Relaxed structures: AuSb2GaTe5

One point defect at a time was put into AuSb2GaTe5: Ga vacancy; Te vacancy (site 4 of 5); Au vacancy. The perfect cell has 36 atoms. Its lattice was held, and the atoms relaxed.

AuSb2GaTe5 (P3m1), relaxed in rVV10:
{"group": "P3m1", "cell": {"a": 4.333, "c": 16.758}, "sites": [["Au", "1a", 0, 0, 0.9007], ["Ga", "1c", "2/3", "1/3", 0.0933], ["Sb", "1b", "1/3", "2/3", 0.3175], ["Sb", "1b", "1/3", "2/3", 0.6879], ["Te", "1a", 0, 0, 0.1957], ["Te", "1a", 0, 0, 0.5827], ["Te", "1b", "1/3", "2/3", 0.9948], ["Te", "1c", "2/3", "1/3", 0.4215], ["Te", "1c", "2/3", "1/3", 0.8059]]}

A neutral Ga vacancy in AuSb2GaTe5 (P3m1), 36-atom cell, relaxed in rVV10:
{"group": "P3m1", "cell": {"a": 8.666, "c": 16.758}, "sites": [["Au", "1c", "2/3", "1/3", 0.0961], ["Au", "3d", 0.1651, 0.3302, 0.0955], ["Ga", "3d", 0.0042, 0.5021, 0.902], ["Sb", "1b", "1/3", "2/3", 0.3158], ["Sb", "1b", "1/3", "2/3", 0.7013], ["Sb", "3d", 0.3342, 0.1671, 0.3117], ["Sb", "3d", 0.3358, 0.1679, 0.68], ["Te", "1a", 0, 0, 0.1934], ["Te", "1a", 0, 0, 0.5772], ["Te", "1b", "1/3", "2/3", 0.0038], ["Te", "1c", "2/3", "1/3", 0.4183], ["Te", "1c", "2/3", "1/3", 0.8035], ["Te", "3d", 0.0007, 0.5004, 0.1919], ["Te", "3d", 0.0044, 0.5022, 0.5811], ["Te", "3d", 0.1645, 0.329, 0.8078], ["Te", "3d", 0.1659, 0.3318, 0.4182], ["Te", "3d", 0.3422, 0.1711, 0.0064]]}

A neutral Te vacancy (site 4 of 5) in AuSb2GaTe5 (P3m1), 36-atom cell, relaxed in rVV10:
{"group": "P3m1", "cell": {"a": 8.666, "c": 16.758}, "sites": [["Au", "1c", "2/3", "1/3", 0.1022], ["Au", "3d", 0.1639, 0.3278, 0.101], ["Ga", "1a", 0, 0, 0.9078], ["Ga", "3d", 0.0115, 0.5057, 0.9088], ["Sb", "1b", "1/3", "2/3", 0.3174], ["Sb", "1b", "1/3", "2/3", 0.6803], ["Sb", "3d", 0.3274, 0.1637, 0.6793], ["Sb", "3d", 0.3321, 0.1661, 0.3136], ["Te", "1a", 0, 0, 0.1944], ["Te", "1b", "1/3", "2/3", 0.0072], ["Te", "1c", "2/3", "1/3", 0.4168], ["Te", "1c", "2/3", "1/3", 0.7873], ["Te", "3d", 0.0043, 0.5021, 0.1959], ["Te", "3d", 0.161, 0.322, 0.4207], ["Te", "3d", 0.1665, 0.3329, 0.8023], ["Te", "3d", 0.3361, 0.168, 0.0039], ["Te", "3d", 0.5004, 0.0008, 0.5772]]}

A neutral Au vacancy in AuSb2GaTe5 (P3m1), 36-atom cell, relaxed in rVV10:
{"group": "P3m1", "cell": {"a": 8.666, "c": 16.758}, "sites": [["Au", "3d", 0.5007, 0.0013, 0.1003], ["Ga", "1b", "1/3", "2/3", 0.9151], ["Ga", "3d", 0.3295, 0.1648, 0.9076], ["Sb", "1c", "2/3", "1/3", 0.3004], ["Sb", "1c", "2/3", "1/3", 0.6834], ["Sb", "3d", 0.167, 0.3341, 0.3136], ["Sb", "3d", 0.1682, 0.3364, 0.6832], ["Te", "1a", 0, 0, 0.4198], ["Te", "1a", 0, 0, 0.805], ["Te", "1b", "1/3", "2/3", 0.1966], ["Te", "1b", "1/3", "2/3", 0.578], ["Te", "1c", "2/3", "1/3", 0.0034], ["Te", "3d", 0.0035, 0.5017, 0.8046], ["Te", "3d", 0.1718, 0.3437, 0.0046], ["Te", "3d", 0.3318, 0.1659, 0.1914], ["Te", "3d", 0.335, 0.1675, 0.5793], ["Te", "3d", 0.501, 0.0021, 0.4149]]}
